Relaxed structures: Ge2SSe3

Biaxial strain was applied to Ge2SSe3 in the (001) plane. Positive strain is tensile. Indices refer to the conventional cell of the ordered crystal (C2). On the tetragonal axes of the simpler crystal in which S and Se aren't told apart, (001) is of the type {110}. The atoms and the rest of the lattice relaxed, so that the only stress is the imposed one.

Ge2SSe3 (C2), relaxed in r2SCAN (VASP):
{"group": "C2", "cell": {"a": 8.32, "b": 9.407, "c": 8.325, "beta": 91.05}, "sites": [["Ge", "2a", 0, 0.0032, 0], ["Ge", "2b", 0, 0.4993, 0.5], ["Ge", "4c", 0.2442, 0.2485, 0.2435], ["S", "4c", 0.2309, 0.1255, 0.0133], ["Se", "4c", 0.0004, 0.3765, 0.7488], ["Se", "4c", 0.0087, 0.8736, 0.757], ["Se", "4c", 0.2469, 0.6246, 0.5087]]}

Ge2SSe3 (C2), -2.4% biaxial strain in the (001) plane, relaxed in r2SCAN (VASP):
{"group": "C2", "cell": {"a": 8.119, "b": 9.183, "c": 8.536, "beta": 90.97}, "sites": [["Ge", "2a", 0, 0.0011, 0], ["Ge", "2b", 0, 0.4971, 0.5], ["Ge", "4c", 0.2445, 0.2464, 0.2432], ["S", "4c", 0.2354, 0.1268, 0.015], ["Se", "4c", 0.0034, 0.8741, 0.7597], ["Se", "4c", 0.0046, 0.3779, 0.7462], ["Se", "4c", 0.2484, 0.1258, 0.4884]]}

Ge2SSe3 (C2), -2.4% biaxial strain in the (001) plane, relaxed in PBEsol (VASP):
{"group": "C2", "cell": {"a": 7.931, "b": 9.224, "c": 8.347, "beta": 91.0}, "sites": [["Ge", "2a", 0, 0.0014, 0], ["Ge", "2b", 0, 0.4962, 0.5], ["Ge", "4c", 0.2448, 0.2464, 0.2429], ["S", "4c", 0.2412, 0.1271, 0.0093], ["Se", "4c", 0.0027, 0.8751, 0.2468], ["Se", "4c", 0.0117, 0.3768, 0.7517], ["Se", "4c", 0.2423, 0.1257, 0.4939]]}

Ge2SSe3 (C2), -1.2% biaxial strain in the (001) plane, relaxed in r2SCAN (VASP):
{"group": "C2", "cell": {"a": 8.219, "b": 9.296, "c": 8.427, "beta": 91.02}, "sites": [["Ge", "2a", 0, 0.002, 0], ["Ge", "2b", 0, 0.4983, 0.5], ["Ge", "4c", 0.2441, 0.2475, 0.2435], ["S", "4c", 0.2331, 0.1261, 0.0143], ["Se", "4c", 0.0028, 0.3772, 0.7475], ["Se", "4c", 0.0062, 0.8739, 0.7582], ["Se", "4c", 0.2493, 0.6252, 0.5099]]}

Ge2SSe3 (C2), -1.2% biaxial strain in the (001) plane, relaxed in PBEsol (VASP):
{"group": "C2", "cell": {"a": 8.029, "b": 9.337, "c": 8.234, "beta": 91.05}, "sites": [["Ge", "2a", 0, 0.0027, 0], ["Ge", "2b", 0, 0.4975, 0.5], ["Ge", "4c", 0.2445, 0.2477, 0.2432], ["S", "4c", 0.2389, 0.1263, 0.0085], ["Se", "4c", 0, 0.8749, 0.7515], ["Se", "4c", 0.0096, 0.3761, 0.7532], ["Se", "4c", 0.2447, 0.125, 0.4956]]}

Ge2SSe3 (C2), +1.2% biaxial strain in the (001) plane, relaxed in r2SCAN (VASP):
{"group": "C2", "cell": {"a": 8.419, "b": 9.522, "c": 8.225, "beta": 91.11}, "sites": [["Ge", "2a", 0, 0.004, 0], ["Ge", "2b", 0, 0.5002, 0.5], ["Ge", "4c", 0.2437, 0.2495, 0.2437], ["S", "4c", 0.2286, 0.1249, 0.0127], ["Se", "4c", 0.0014, 0.3759, 0.2501], ["Se", "4c", 0.0115, 0.8734, 0.7557], ["Se", "4c", 0.2446, 0.6241, 0.5072]]}

Ge2SSe3 (C2), +1.2% biaxial strain in the (001) plane, relaxed in PBEsol (VASP):
{"group": "C2", "cell": {"a": 8.224, "b": 9.564, "c": 8.029, "beta": 91.15}, "sites": [["Ge", "2a", 0, 0.0044, 0], ["Ge", "2b", 0, 0.4998, 0.5], ["Ge", "4c", 0.244, 0.2496, 0.2436], ["S", "4c", 0.2342, 0.125, 0.0069], ["Se", "4c", 0.0052, 0.375, 0.7559], ["Se", "4c", 0.0057, 0.8744, 0.7485], ["Se", "4c", 0.2496, 0.1239, 0.4988]]}

Ge2SSe3 (C2), +2.4% biaxial strain in the (001) plane, relaxed in r2SCAN (VASP):
{"group": "C2", "cell": {"a": 8.519, "b": 9.635, "c": 8.135, "beta": 91.15}, "sites": [["Ge", "2a", 0, 0.0049, 0], ["Ge", "2b", 0, 0.5012, 0.5], ["Ge", "4c", 0.2435, 0.2503, 0.2436], ["S", "4c", 0.2264, 0.1244, 0.0119], ["Se", "4c", 0.0036, 0.3754, 0.2491], ["Se", "4c", 0.0142, 0.8732, 0.7546], ["Se", "4c", 0.2422, 0.6237, 0.5062]]}

Ge2SSe3 (C2), +2.4% biaxial strain in the (001) plane, relaxed in PBEsol (VASP):
{"group": "C2", "cell": {"a": 8.321, "b": 9.677, "c": 7.939, "beta": 91.21}, "sites": [["Ge", "2a", 0, 0.0052, 0], ["Ge", "2b", 0, 0.5007, 0.5], ["Ge", "4c", 0.2437, 0.2504, 0.2439], ["S", "4c", 0.2318, 0.1245, 0.0064], ["Se", "4c", 0.003, 0.3744, 0.757], ["Se", "4c", 0.0087, 0.8742, 0.7473], ["Se", "4c", 0.2478, 0.6235, 0.4997]]}

Ge2SSe3 (C2), +2.4% biaxial strain in the (001) plane, other dimensions held, relaxed in r2SCAN (VASP):
{"group": "C2", "cell": {"a": 8.519, "b": 9.635, "c": 8.324, "beta": 91.08}, "sites": [["Ge", "2a", 0, 0.0043, 0], ["Ge", "2b", 0, 0.5001, 0.5], ["Ge", "4c", 0.2434, 0.2493, 0.2439], ["S", "4c", 0.2257, 0.125, 0.0158], ["Se", "4c", 0.004, 0.3753, 0.2535], ["Se", "4c", 0.0153, 0.874, 0.7586], ["Se", "4c", 0.2415, 0.6241, 0.51]]}

Ge2SSe3 (C2), +2.4% biaxial strain in the (001) plane, other dimensions held, relaxed in PBEsol (VASP):
{"group": "C2", "cell": {"a": 8.321, "b": 9.677, "c": 8.128, "beta": 91.12}, "sites": [["Ge", "2a", 0, 0.0046, 0], ["Ge", "2b", 0, 0.4996, 0.5], ["Ge", "4c", 0.2435, 0.2494, 0.244], ["S", "4c", 0.2311, 0.1252, 0.0103], ["Se", "4c", 0.0028, 0.3742, 0.7522], ["Se", "4c", 0.0099, 0.8752, 0.7515], ["Se", "4c", 0.2472, 0.6239, 0.5039]]}
